Relaxed structures: BaPtGe3

In BaPtGe3, one Ge atom in 15 (5-fold site) was replaced by Ga or Bi. All runs used one cell of 25 atoms, in which the atoms and the lattice relaxed.

Ga substituting for Ge (5-fold site) in BaPtGe3 (I4mm), 1 in 15, relaxed in r2SCAN:
{"group": "I4", "cell": {"a": 10.258, "c": 10.3}, "sites": [["Ba", "2a", 0, 0, 0.6012], ["Ba", "8c", 0.1005, 0.3006, 0.1001], ["Ga", "2a", 0, 0, 0.0023], ["Ge", "4b", 0, 0.5, 0.3538], ["Ge", "8c", 0.1001, 0.3004, 0.4985], ["Ge", "8c", 0.1003, 0.8003, 0.8545], ["Ge", "8c", 0.1006, 0.7998, 0.3534], ["Pt", "2a", 0, 0, 0.2509], ["Pt", "8c", 0.0998, 0.3008, 0.7477]]}

Ga substituting for Ge (5-fold site) in BaPtGe3 (I4mm), 1 in 15, relaxed in PBEsol:
{"group": "I4", "cell": {"a": 10.16, "c": 10.226}, "sites": [["Ba", "2a", 0, 0, 0.6004], ["Ba", "8c", 0.1006, 0.3005, 0.0995], ["Ga", "2a", 0, 0, 0.0033], ["Ge", "4b", 0, 0.5, 0.354], ["Ge", "8c", 0.1001, 0.8006, 0.8546], ["Ge", "8c", 0.1001, 0.3005, 0.4998], ["Ge", "8c", 0.1005, 0.7997, 0.3539], ["Pt", "2a", 0, 0, 0.2501], ["Pt", "8c", 0.0998, 0.3007, 0.7465]]}

Ga substituting for Ge (5-fold site) in BaPtGe3 (I4mm), 1 in 15, relaxed in HSE06:
{"group": "I4", "cell": {"a": 10.204, "c": 10.329}, "sites": [["Ba", "2a", 0, 0, 0.6005], ["Ba", "8c", 0.1006, 0.3007, 0.0988], ["Ga", "2a", 0, 0, 0.0045], ["Ge", "4b", 0, 0.5, 0.3537], ["Ge", "8c", 0.1, 0.3003, 0.5001], ["Ge", "8c", 0.1007, 0.7997, 0.3534], ["Ge", "8c", 0.1008, 0.7995, 0.854], ["Pt", "2a", 0, 0, 0.2515], ["Pt", "8c", 0.0998, 0.301, 0.7472]]}

Bi substituting for Ge (5-fold site) in BaPtGe3 (I4mm), 1 in 15, relaxed in r2SCAN:
{"group": "I4", "cell": {"a": 10.392, "c": 10.311}, "sites": [["Ba", "2a", 0, 0, 0.6068], ["Ba", "8c", 0.0984, 0.3035, 0.098], ["Bi", "2a", 0, 0, 0.9945], ["Ge", "4b", 0, 0.5, 0.3537], ["Ge", "8c", 0.0992, 0.7992, 0.3566], ["Ge", "8c", 0.1007, 0.2974, 0.5006], ["Ge", "8c", 0.1072, 0.7849, 0.8464], ["Pt", "2a", 0, 0, 0.2655], ["Pt", "8c", 0.1017, 0.3028, 0.7496]]}

Bi substituting for Ge (5-fold site) in BaPtGe3 (I4mm), 1 in 15, relaxed in PBEsol:
{"group": "I4", "cell": {"a": 10.293, "c": 10.235}, "sites": [["Ba", "2a", 0, 0, 0.6053], ["Ba", "8c", 0.0987, 0.3035, 0.0975], ["Bi", "2a", 0, 0, 0.9955], ["Ge", "4b", 0, 0.5, 0.3545], ["Ge", "8c", 0.0992, 0.799, 0.357], ["Ge", "8c", 0.1002, 0.2976, 0.5018], ["Ge", "8c", 0.1071, 0.7852, 0.8464], ["Pt", "2a", 0, 0, 0.2641], ["Pt", "8c", 0.1015, 0.3024, 0.7485]]}

Bi substituting for Ge (5-fold site) in BaPtGe3 (I4mm), 1 in 15, relaxed in HSE06:
{"group": "I4", "cell": {"a": 10.334, "c": 10.333}, "sites": [["Ba", "2a", 0, 0, 0.6055], ["Ba", "8c", 0.0987, 0.3036, 0.0971], ["Bi", "2a", 0, 0, 0.9953], ["Ge", "4b", 0, 0.5, 0.3538], ["Ge", "8c", 0.0991, 0.7991, 0.3566], ["Ge", "8c", 0.1006, 0.2973, 0.5019], ["Ge", "8c", 0.1071, 0.7851, 0.8467], ["Pt", "2a", 0, 0, 0.2643], ["Pt", "8c", 0.1016, 0.3025, 0.7491]]}
